Relaxed structures: InS

Biaxial strain was applied to a sheet of InS in its plane. Positive strain is tensile. Only the atoms relaxed in the strained cells.

A sheet of InS, -1.5% biaxial strain in its plane, relaxed in PBEsol (VASP):
4
Lattice="3.7845 0 0 -1.8923 3.2775 0 0 0 18.1641" pbc="T T F"
S 0 2.185 6.472
In 1.892 1.092 7.695
In 1.892 1.092 10.469
S 0 2.185 11.692

A sheet of InS, -0.75% biaxial strain in its plane, relaxed in PBEsol (VASP):
4
Lattice="3.8133 0 0 -1.9067 3.3024 0 0 0 18.1641" pbc="T T F"
S 0 2.202 6.488
In 1.907 1.101 7.694
In 1.907 1.101 10.47
S 0 2.202 11.676

A sheet of InS, +0.75% biaxial strain in its plane, relaxed in PBEsol (VASP):
4
Lattice="3.871 0 0 -1.9355 3.3524 0 0 0 18.1641" pbc="T T F"
S 0 2.235 6.519
In 1.935 1.117 7.692
In 1.935 1.117 10.472
S 0 2.235 11.645

A sheet of InS, +1.5% biaxial strain in its plane, relaxed in PBEsol (VASP):
4
Lattice="3.8998 0 0 -1.9499 3.3773 0 0 0 18.1641" pbc="T T F"
S 0 2.252 6.535
In 1.95 1.126 7.692
In 1.95 1.126 10.472
S 0 2.252 11.629
